Relaxed structures: TiIrRhAl

In TiIrRhAl, a fraction x of the Ir atoms was replaced by Co. Every composition used one cell of 12 atoms with 3 of these sites, and the atoms and the lattice relaxed.

TiIrRhAl (Imm2), relaxed in r2SCAN:
{"group": "Imm2", "cell": {"a": 4.121, "b": 4.123, "c": 6.653}, "sites": [["Al", "2a", 0, 0, 0.5], ["Ir", "2b", 0, 0.5, 0.25], ["Rh", "2b", 0, 0.5, 0.75], ["Ti", "2a", 0, 0, 0]]}

TiIrRhAl (Imm2), relaxed in PBEsol:
{"group": "Imm2", "cell": {"a": 4.096, "b": 4.098, "c": 6.654}, "sites": [["Al", "2a", 0, 0, 0.5], ["Ir", "2b", 0, 0.5, 0.25], ["Rh", "2b", 0, 0.5, 0.75], ["Ti", "2a", 0, 0, 0]]}

TiIrRhAl (started in Imm2), relaxed in HSE06:
{"group": "I-4m2", "cell": {"a": 4.109, "c": 6.628}, "sites": [["Al", "2b", 0, 0, 0.5], ["Ir", "2d", 0, 0.5, 0.75], ["Rh", "2c", 0, 0.5, 0.25], ["Ti", "2a", 0, 0, 0]]}

Ti3CoIr2Rh3Al3 (Imm2), relaxed in PBEsol:
{"group": "Imm2", "cell": {"a": 4.081, "b": 12.236, "c": 6.553}, "sites": [["Al", "2a", 0, 0, 0.494], ["Al", "4d", 0, 0.3356, 0.5032], ["Co", "2b", 0, 0.5, 0.7511], ["Ir", "4d", 0, 0.1669, 0.7496], ["Rh", "2b", 0, 0.5, 0.2515], ["Rh", "4d", 0, 0.165, 0.2492], ["Ti", "2a", 0, 0, 0.0094], ["Ti", "4d", 0, 0.3365, 0.995]]}

Ti3CoIr2Rh3Al3 (Imm2), relaxed in HSE06:
{"group": "Imm2", "cell": {"a": 4.089, "b": 12.262, "c": 6.537}, "sites": [["Al", "2a", 0, 0, 0.4937], ["Al", "4d", 0, 0.3354, 0.5033], ["Co", "2b", 0, 0.5, 0.7503], ["Ir", "4d", 0, 0.1672, 0.7495], ["Rh", "2b", 0, 0.5, 0.2519], ["Rh", "4d", 0, 0.1646, 0.2493], ["Ti", "2a", 0, 0, 0.0081], ["Ti", "4d", 0, 0.336, 0.9959]]}

Ti3Co2IrRh3Al3 (Imm2), relaxed in PBEsol:
{"group": "Imm2", "cell": {"a": 4.064, "b": 12.181, "c": 6.447}, "sites": [["Al", "2b", 0, 0.5, 0.4939], ["Al", "4d", 0, 0.1685, 0.5029], ["Co", "4d", 0, 0.3335, 0.2495], ["Ir", "2a", 0, 0, 0.2505], ["Rh", "2a", 0, 0, 0.7516], ["Rh", "4d", 0, 0.332, 0.7494], ["Ti", "2b", 0, 0.5, 0.01], ["Ti", "4d", 0, 0.1696, 0.9953]]}

Ti3Co2IrRh3Al3 (Imm2), relaxed in HSE06:
{"group": "Imm2", "cell": {"a": 4.067, "b": 12.202, "c": 6.445}, "sites": [["Al", "2a", 0, 0, 0.5062], ["Al", "4d", 0, 0.3315, 0.497], ["Co", "4d", 0, 0.1662, 0.7504], ["Ir", "2b", 0, 0.5, 0.7494], ["Rh", "2b", 0, 0.5, 0.2485], ["Rh", "4d", 0, 0.1685, 0.2506], ["Ti", "2a", 0, 0, 0.9917], ["Ti", "4d", 0, 0.3307, 0.0041]]}

TiCoRhAl (I-4m2), spin-polarized, relaxed in r2SCAN:
{"group": "I-4m2", "cell": {"a": 4.224, "c": 5.968}, "sites": [["Al", "2b", 0, 0, 0.5], ["Co", "2c", 0, 0.5, 0.25], ["Rh", "2d", 0, 0.5, 0.75], ["Ti", "2a", 0, 0, 0]]}

TiCoRhAl (I-4m2), spin-polarized, relaxed in PBEsol:
{"group": "I-4m2", "cell": {"a": 4.188, "c": 5.928}, "sites": [["Al", "2a", 0, 0, 0], ["Co", "2c", 0, 0.5, 0.25], ["Rh", "2d", 0, 0.5, 0.75], ["Ti", "2b", 0, 0, 0.5]]}

TiCoRhAl (started in I-4m2), spin-polarized, relaxed in HSE06:
{"group": "Imm2", "cell": {"a": 4.236, "b": 4.237, "c": 5.987}, "sites": [["Al", "2a", 0, 0, 0.5], ["Co", "2b", 0, 0.5, 0.75], ["Rh", "2b", 0, 0.5, 0.2501], ["Ti", "2a", 0, 0, 0]]}
